YRu2B2 (I4/mmm)

YRu2B2 was modelled from TbFe2B2 (I4/mmm) by replacing Fe by Ru, then replacing Tb by Y.

How was it computed?
PBEsol: plane-wave DFT (our DFT code), gave the structure
HSE06: hybrid DFT (our DFT code), relaxed for itself
SevenNet-l3i5: machine-learned potential, relaxed for itself
MS1: meta-GGA DFT (VASP), relaxed for itself

Computing times, on virtual CPUs of a shared AMD EPYC server
Method | k-points | One run
PBEsol (our DFT code) | 10×10×10 | 20 s on 1 CPU
MS1 (VASP) | 10×10×10 | not given
r2SCAN (VASP) | 10×10×10 | not given
HSE06 (our DFT code) | 8×8×8 | 86 s on 4 CPUs
SevenNet-l3i5 | n/a | under 1 s on 1 CPU
One run is the wall time to compute the 5-atom cell from scratch, at fixed geometry with those k-points, plus any analysis of its bands, orbitals and charges, which differs between methods.

HSE06 tends to make a metal's bands too wide and its moments too large, so a GGA is often nearer to measurement. MS1 is a meta-GGA “made simple”, with one fitted parameter. The density of states is a broadened average over interpolated bands, and can be 20% or more from the value at the Fermi level itself.

What does the calculation predict?
Property | PBEsol | HSE06 | SevenNet-l3i5 | MS1
Formation energy (eV/atom) | −0.476 | −0.645 | −0.513 | −0.445
Volume per atom (Å³) | 14.28 | 14.66 | 14.24 | 14.72
Bulk modulus (GPa) | 76 | n/a | 100 | n/a
Density of states at E_F (states/eV per atom) | 0.55 | 0.23 | n/a | 0.42
Shear modulus (GPa) | 51 | n/a | 47 | n/a
Debye temperature from elasticity (K) | 361 | n/a | 349 | n/a
Highest phonon at Γ (cm⁻¹) | 586 | n/a | 472 | n/a

It has no band gap in PBEsol. It has none in HSE06 either. r2SCAN in the program VASP disagrees on the bulk modulus, giving 127 GPa.

What is known of its stability?
At 0 K, PBEsol finds no imaginary vibration at the zone centre.

Where are the atoms?
The crystal is tetragonal (I4/mmm). Its primitive cell in extended XYZ format, in Å:
5
Lattice="-2.787 0 2.787 -2.787 0 -2.787 0 -4.5975 2.787" pbc="T T T"
B -2.787 -1.583 0
B -2.787 -3.015 2.787
Ru -4.181 -2.299 1.394
Ru -1.394 -2.299 1.394
Y 0 0 0